Relaxed structures: BiSbSTe2

The amount of Pb in BiSbSTe2 was varied, by putting it in place of one Bi atom in cells of 35 and 20 atoms. In each cell the atoms and the lattice relaxed.

Pb substituting for Bi in BiSbSTe2 (R3m), 14.3% Pb, relaxed in PBE+D3(BJ) (VASP):
{"group": "R3", "cell": {"a": 11.088, "c": 29.179}, "sites": [["Bi", "9b", 0.05, 0.2389, 0.5457], ["Bi", "9b", 0.1404, 0.7121, 0.8789], ["Pb", "3a", 0, 0, 0.8751], ["S", "3a", 0, 0, 0.4988], ["S", "9b", 0.0456, 0.2374, 0.1653], ["S", "9b", 0.1316, 0.7165, 0.4969], ["Sb", "3a", 0, 0, 0.6888], ["Sb", "9b", 0.0444, 0.2369, 0.3535], ["Sb", "9b", 0.1421, 0.7135, 0.6878], ["Te", "3a", 0, 0, 0.0804], ["Te", "3a", 0, 0, 0.2847], ["Te", "9b", 0.0474, 0.2387, 0.7472], ["Te", "9b", 0.0477, 0.2381, 0.9513], ["Te", "9b", 0.1429, 0.7133, 0.2842], ["Te", "9b", 0.1446, 0.7152, 0.0799]]}

Pb substituting for Bi in BiSbSTe2 (R3m), 25% Pb, relaxed in PBE+D3(BJ) (VASP):
{"group": "R3m", "cell": {"a": 8.365, "c": 29.104}, "sites": [["Bi", "9b", 0.0023, 0.5011, 0.5931], ["Pb", "3a", 0, 0, 0.5896], ["S", "3a", 0, 0, 0.2119], ["S", "9b", 0.174, 0.348, 0.5438], ["Sb", "3a", 0, 0, 0.3987], ["Sb", "9b", 0.0002, 0.5001, 0.4035], ["Te", "3a", 0, 0, 0.7961], ["Te", "3a", 0, 0, 0.9986], ["Te", "9b", 0.1671, 0.3342, 0.3327], ["Te", "9b", 0.1679, 0.3357, 0.1286]]}
